Relaxed structures: Co2Pt2Ni5

In Co2Pt2Ni5, a fraction x of the Pt atoms was replaced by Pd. Every composition used one cell of 9 atoms with 2 of these sites, and the atoms and the lattice relaxed.

Co2Pt2Ni5 (C2/m), spin-polarized, relaxed in PBEsol:
{"group": "C2/m", "cell": {"a": 10.746, "b": 3.576, "c": 5.71, "beta": 108.52}, "sites": [["Co", "4i", 0.1171, 0, 0.6751], ["Ni", "2a", 0, 0, 0], ["Ni", "4i", 0.1711, 0.5, 0.9996], ["Ni", "4i", 0.2256, 0, 0.3306], ["Pt", "4i", 0.057, 0.5, 0.3286]]}

Co2Pt2Ni5 (C2/m), spin-polarized, relaxed in HSE06 (doubtful: it relaxed to a cell whose proportions differ from the given one's by over 8%):
{"group": "C2/m", "cell": {"a": 11.272, "b": 3.533, "c": 6.04, "beta": 108.66}, "sites": [["Co", "4i", 0.1171, 0, 0.678], ["Ni", "2a", 0, 0, 0], ["Ni", "4i", 0.1657, 0.5, 0.012], ["Ni", "4i", 0.225, 0, 0.3222], ["Pt", "4i", 0.0572, 0.5, 0.3288]]}

Co2PdPtNi5 (Cm), spin-polarized, relaxed in PBEsol:
{"group": "Cm", "cell": {"a": 10.732, "b": 3.568, "c": 5.695, "beta": 108.42}, "sites": [["Co", "2a", 0.119, 0, 0.6749], ["Co", "2a", 0.3825, 0.5, 0.323], ["Ni", "2a", 0.0002, 0, 0.9998], ["Ni", "2a", 0.1708, 0.5, 0.9995], ["Ni", "2a", 0.2253, 0, 0.3301], ["Ni", "2a", 0.2739, 0.5, 0.6697], ["Ni", "2a", 0.3291, 0, 0.0024], ["Pd", "2a", 0.443, 0, 0.6717], ["Pt", "2a", 0.0564, 0.5, 0.3289]]}

Co2Pd2Ni5 (C2/m), spin-polarized, relaxed in PBEsol:
{"group": "C2/m", "cell": {"a": 10.716, "b": 3.56, "c": 5.681, "beta": 108.29}, "sites": [["Co", "4i", 0.1197, 0, 0.677], ["Ni", "2a", 0, 0, 0], ["Ni", "4i", 0.1706, 0.5, 0.9974], ["Ni", "4i", 0.2257, 0, 0.33], ["Pd", "4i", 0.0564, 0.5, 0.3288]]}

Co2Pd2Ni5 (C2/m), spin-polarized, relaxed in HSE06 (doubtful: it relaxed to a cell whose proportions differ from the given one's by over 8%):
{"group": "C2/m", "cell": {"a": 11.351, "b": 3.524, "c": 6.013, "beta": 108.35}, "sites": [["Co", "4i", 0.1174, 0, 0.6779], ["Ni", "2a", 0, 0, 0], ["Ni", "4i", 0.1688, 0.5, 0.0112], ["Ni", "4i", 0.2256, 0, 0.3286], ["Pd", "4i", 0.0556, 0.5, 0.3279]]}
